Computed properties of Sc4As2SbSe (P2/m)

This crystal was built from Sc4As2PSe (P2/m) by replacing P by Sb.

Structure relaxed by r2SCAN in the program VASP. Relaxed separately: PBEsol (GPAW) and the machine-learned potential PET-OMat-S.

Computing times, on virtual CPUs of a shared Intel Xeon server
Method | k-points | One run
r2SCAN (VASP) | 6×9×5 | not given
r2SCAN (GPAW) | 6×9×5 | 9.9 min on 8 CPUs
PBEsol (GPAW) | 6×9×5 | 3.7 min on 8 CPUs
mBEEF (VASP) | 6×9×5 | not given
PET-OMat-S | n/a | under 1 s on 1 CPU
One run is the wall time to compute the 8-atom cell from scratch, at fixed geometry with those k-points, plus any analysis of its bands, orbitals and charges, which differs between methods.

The density of states is a broadened average over interpolated bands, and can be 20% or more from the value at the Fermi level itself.

Property | r2SCAN | PBEsol | PET-OMat-S
Formation energy (eV/atom) | −1.564 | −1.399 | −1.334
Volume per atom (Å³) | 21.79 | 20.92 | 21.87
Bulk modulus (GPa) | n/a | n/a | 77
Density of states at E_F (states/eV per atom) | 0.28 | 0.29 | n/a

It has no band gap in r2SCAN, and the states at the Fermi level are mainly Sc d.

At 0 K, PET-OMat-S finds no imaginary vibration in a supercell of 64 atoms.

The crystal is monoclinic (P2/m). Its primitive cell in extended XYZ format, in Å:
8
Lattice="6.8377 0 0.0038 0 3.9371 0 -2.2646 0 6.4746" pbc="T T T"
Sb -1.132 1.969 3.237
Sc 0.041 0 4.971
Sc 4.532 0 1.507
Sc 3.41 1.969 4.962
Sc 1.163 1.969 1.516
As 0 0 0
As 3.419 1.969 0.002
Se 2.287 0 3.239